Crystal record: CrIr2Ru3 (Amm2)

CrIr2Ru3 was derived from CrRu5 (Amm2) by replacing 40% of the Ru by Ir in an ordered pattern.

We optimised the atoms and lattice with plane-wave r2SCAN in VASP, keeping the symmetry. For comparison we relaxed it with PBEsol (Quantum ESPRESSO) and the machine-learned potential MACE-MPA-0.

Computing times, on virtual CPUs of a shared AMD EPYC server
Method | k-points | One run
r2SCAN (VASP) | 13×9×13 | not given
r2SCAN (GPAW) | 13×9×13 | 14 min on 8 CPUs
PBEsol (Quantum ESPRESSO) | 13×9×13 | not given
v2-sregTM (VASP) | 13×9×13 | not given
MACE-MPA-0 | n/a | under 1 s on 1 CPU
One run is the wall time to compute the 6-atom cell from scratch, at fixed geometry with those k-points, plus any analysis of its bands, orbitals and charges, which differs between methods.

The properties listed below are for a state with no moment on Cr. The density of states is a broadened average over interpolated bands, and can be 20% or more from the value at the Fermi level itself.

The crystal is orthorhombic (Amm2). Its primitive cell in POSCAR format:
CrIr2Ru3
1.0
0 -2.7067 0
4.2609 0 0
0 1.3534 6.9978
Cr Ir Ru
1 2 3
Direct
0.9994 0 0.9987
0.664 0 0.3279
0.8924 0.5 0.7847
0.3373 0 0.6745
0.5538 0.5 0.1076
0.2218 0.5 0.4437

Property | Method and value
Formation energy (eV/atom) | r2SCAN gives −0.042, PBEsol gives −0.097, MACE-MPA-0 gives −0.064
Volume per atom (Å³) | r2SCAN gives 13.45, PBEsol gives 13.23, MACE-MPA-0 gives 13.83
Bulk modulus (GPa) | MACE-MPA-0 gives 345
Density of states within 0.4 eV of E_F (states/eV per atom) | r2SCAN gives 0.82, PBEsol gives 0.83

It has no band gap in r2SCAN, and the states at the Fermi level are mainly Ru d, Ir d and Cr d.

At 0 K, MACE-MPA-0 finds no imaginary vibration in a supercell of 48 atoms. Its r2SCAN energy of mixing from CrRu5 and CrIr5 in the Amm2 structure is −68 meV/atom.